Relaxed structures: Hf2ZrTiO8

In Hf2ZrTiO8, every Hf atom was replaced by Si, Ge, Nb or Ta. Each began in the structure of Hf2ZrTiO8, and the atoms and the lattice relaxed within its symmetry.

Hf2ZrTiO8 (Pmm2), unstable to distortion according to a learned potential, relaxed in PBEsol (GPAW):
{"group": "Pmm2", "cell": {"a": 3.525, "b": 3.53, "c": 10.271}, "sites": [["Hf", "1a", 0, 0, 0.4999], ["Hf", "1d", 0.5, 0.5, 0.2461], ["O", "1b", 0, 0.5, 0.0896], ["O", "1b", 0, 0.5, 0.3473], ["O", "1b", 0, 0.5, 0.6007], ["O", "1b", 0, 0.5, 0.8528], ["O", "1c", 0.5, 0, 0.147], ["O", "1c", 0.5, 0, 0.3985], ["O", "1c", 0.5, 0, 0.6528], ["O", "1c", 0.5, 0, 0.9112], ["Ti", "1a", 0, 0, 0.0003], ["Zr", "1d", 0.5, 0.5, 0.7539]]}

Si2ZrTiO8 (Pmm2), unstable to distortion according to a learned potential, relaxed in PBEsol (GPAW):
{"group": "Pmm2", "cell": {"a": 2.921, "b": 3.58, "c": 12.622}, "sites": [["O", "1b", 0, 0.5, 0.1031], ["O", "1b", 0, 0.5, 0.2941], ["O", "1b", 0, 0.5, 0.5628], ["O", "1b", 0, 0.5, 0.8059], ["O", "1c", 0.5, 0, 0.1808], ["O", "1c", 0.5, 0, 0.4482], ["O", "1c", 0.5, 0, 0.64], ["O", "1c", 0.5, 0, 0.9656], ["Si", "1a", 0, 0, 0.5167], ["Si", "1d", 0.5, 0.5, 0.2246], ["Ti", "1a", 0, 0, 0.0497], ["Zr", "1d", 0.5, 0.5, 0.7083]]}

Ge2ZrTiO8 (Pmm2), unstable to distortion according to a learned potential, relaxed in PBEsol (GPAW):
{"group": "Pmm2", "cell": {"a": 3.055, "b": 3.671, "c": 11.927}, "sites": [["Ge", "1a", 0, 0, 0.5165], ["Ge", "1d", 0.5, 0.5, 0.2253], ["O", "1b", 0, 0.5, 0.0915], ["O", "1b", 0, 0.5, 0.3077], ["O", "1b", 0, 0.5, 0.5734], ["O", "1b", 0, 0.5, 0.8189], ["O", "1c", 0.5, 0, 0.1711], ["O", "1c", 0.5, 0, 0.4348], ["O", "1c", 0.5, 0, 0.6511], ["O", "1c", 0.5, 0, 0.9526], ["Ti", "1a", 0, 0, 0.0362], ["Zr", "1d", 0.5, 0.5, 0.721]]}

Ge2ZrTiO8 (Pmm2), held on the lattice of Hf2ZrTiO8, relaxed in PBEsol (GPAW):
{"group": "Pmm2", "cell": {"a": 3.525, "b": 3.53, "c": 10.271}, "sites": [["Ge", "1a", 0, 0, 0.4974], ["Ge", "1d", 0.5, 0.5, 0.2482], ["O", "1b", 0, 0.5, 0.0819], ["O", "1b", 0, 0.5, 0.3285], ["O", "1b", 0, 0.5, 0.5794], ["O", "1b", 0, 0.5, 0.8444], ["O", "1c", 0.5, 0, 0.167], ["O", "1c", 0.5, 0, 0.4162], ["O", "1c", 0.5, 0, 0.6604], ["O", "1c", 0.5, 0, 0.9215], ["Ti", "1a", 0, 0, 0.0025], ["Zr", "1d", 0.5, 0.5, 0.7524]]}
